Crystal record: Mg4HgS5 (R-3m)

Mg4HgS5 was built from Pb4HgS5 (R-3m) by replacing Pb by Mg.

The geometry is from r2SCAN (VASP, 450 eV cutoff) under symmetry constraints. Single-point runs followed with the hybrid HSE06 (VASP). Values from PBEsol (VASP) and the machine-learned potential MACE-MPA-0 follow a separate relaxation.

Computing times, on virtual CPUs of a shared Intel Xeon server
Method | k-points | One run
r2SCAN (VASP) | 8×8×8 | 4 min on 2 CPUs
PBEsol (VASP) | 8×8×8 | 3.8 min on 1 CPU
HSE06 (VASP) | 5×5×5 | 18 min on 16 CPUs
MACE-MPA-0 | n/a | under 1 s on 1 CPU
One run is the wall time to compute the 10-atom cell from scratch, at fixed geometry with those k-points, plus any analysis of its bands, orbitals and charges, which differs between methods.

A machine-learned potential finds that this structure, once disturbed, distorts and gains at least 34 meV per atom. Spin-orbit coupling is left out of the properties listed below, though the crystal holds Hg. The formation energy's elemental references include the S8 molecule.

data_Mg4HgS5
_symmetry_space_group_name_H-M 'R-3m'
_symmetry_Int_Tables_number 166
_cell_length_a 3.723
_cell_length_b 3.723
_cell_length_c 45.798
_cell_angle_alpha 90
_cell_angle_beta 90
_cell_angle_gamma 120
loop_
_atom_site_label
_atom_site_fract_x
_atom_site_fract_y
_atom_site_fract_z
S1 0 0 0.5
S2 0 0 0.1017
S3 0 0 0.2961
Hg1 0 0 0
Mg1 0 0 0.1992
Mg2 0 0 0.4025

Mg has 6 S at 2.60 to 2.62 Å; Hg has 6 S at 2.74 Å.

Property | r2SCAN | HSE06 | PBEsol | MACE-MPA-0
Band gap (eV) | 1.24 | 1.76 | 0.85 | n/a
Formation energy (eV/atom) | −1.322 | n/a | −1.169 | −1.107
Volume per atom (Å³) | 18.33 | n/a | 18.08 | 18.77
Harmonic-mean electron mass (m_e) | 0.422 | n/a | 0.371 | n/a
Harmonic-mean hole mass (m_e) | 0.68 | n/a | 0.61 | n/a

In r2SCAN the gap is indirect; the valence edge is mainly S p.

At 0 K, MACE-MPA-0 finds it unstable, with imaginary vibration at the zone centre (down to 40i cm⁻¹).